Au3AsS3 (R3c)

This crystal was modelled from Ag3AsS3 (R3c) by replacing Ag by Au.

We optimised the atoms and lattice with plane-wave PBEsol in Quantum ESPRESSO, keeping the symmetry. We then ran the hybrid PBE0 (VASP) and r2SCAN (GPAW) on the result. For comparison we relaxed it with the machine-learned potential PET-MAD-S 1.6.

Computing times, on virtual CPUs of a shared server
Method | k-points | One run
PBEsol (Quantum ESPRESSO) | 4×4×4 | 3.1 min on 8 CPUs
r2SCAN (GPAW) | 4×4×4 | not given
PBE0 (VASP) | 2×2×2 | not given
PET-MAD-S 1.6 | n/a | under 1 s on 1 CPU
One run is the wall time to compute the 14-atom cell from scratch, at fixed geometry with those k-points, plus any analysis of its bands, orbitals and charges, which differs between methods.

The PBE0 k-mesh misses a band edge, which was reached by a step of 0.47 eV along the PBEsol bands. The formation energy's elemental references include the S8 molecule.

Property | Method and value
Band gap (eV) | PBEsol gives 1.12, PBE0 gives 2.67, r2SCAN gives 1.46
Formation energy (eV/atom) | PBEsol gives −0.053, PET-MAD-S 1.6 gives −0.109
Volume per atom (Å³) | PBEsol gives 20.56, PET-MAD-S 1.6 gives 22.16
Bulk modulus (GPa) | PET-MAD-S 1.6 gives 29

In PBEsol the gap is indirect.

At 0 K, PET-MAD-S 1.6 finds no imaginary vibration at the zone centre.

The crystal is trigonal, R3c (No. 161, hexagonal axes), with a = 10.533 Å, c = 8.989 Å. Its sites are S 18b (0.2155, 0.1111, 0.010); As 6a (0, 0, 0.153); Au 18b (0.0544, 0.4531, 0.012). As has 3 S at 2.35 Å.